Crystal record: In4Al2NSb5 (P3m1)

In4Al2NSb5 was derived from In4Ga2AsSb5 (Cm; itself made from InSb by substitution) by replacing As by P, then replacing P by N, then replacing Ga by Al.

How was it computed?
The geometry is from PBEsol (420 eV cutoff) under symmetry constraints. Single-point runs followed with r2SCAN. Values from the machine-learned potential MACE-MPA-0 follow a separate relaxation.

Computing times, on virtual CPUs of a shared Intel Xeon (Granite Rapids) server
Method | k-points | One run
PBEsol | 9×9×2 | 4.4 min on 1 CPU
r2SCAN | 9×9×2 | 1.8 min on 1 CPU
MACE-MPA-0 | n/a | under 1 s on 1 CPU
One run is the wall time to compute the 12-atom cell from scratch, at fixed geometry with those k-points, plus any analysis of its bands, orbitals and charges, which differs between methods.

A machine-learned potential finds that this structure, once disturbed, distorts and gains at least 58 meV per atom. The density of states is a broadened average over interpolated bands, and can be 20% or more from the value at the Fermi level itself.

Where are the atoms?
The crystal is trigonal (P3m1). Its primitive cell in fractional coordinates:
a, b, c = 4.355, 4.355, 21.406 Å; α, β, γ = 90°, 90°, 120°
Al 0.3333 0.6667 0.0302
Al 0.3333 0.6667 0.3085
N 0.3333 0.6667 0.1169
In 0.6667 0.3333 0.8522
In 0.6667 0.3333 0.4857
In 0.3333 0.6667 0.6689
In 0.6667 0.3333 0.1361
Sb 0.6667 0.3333 0.9828
Sb 0.3333 0.6667 0.7995
Sb 0.6667 0.3333 0.6166
Sb 0.3333 0.6667 0.4336
Sb 0.6667 0.3333 0.2689

What does the calculation predict?
Method | Formation energy (eV/atom) | Volume per atom (Å³) | Density of states within 0.4 eV of E_F (states/eV per atom)
PBEsol | 0.041 | 29.30 | 0.14
MACE-MPA-0 | −0.019 | 30.60 | n/a
r2SCAN | n/a | n/a | 0.10

It has no band gap in PBEsol.

What is known of its stability?
At 0 K, MACE-MPA-0 finds it unstable, with imaginary vibration at the zone centre (down to 40i cm⁻¹). In PBEsol it is unstable against its elements.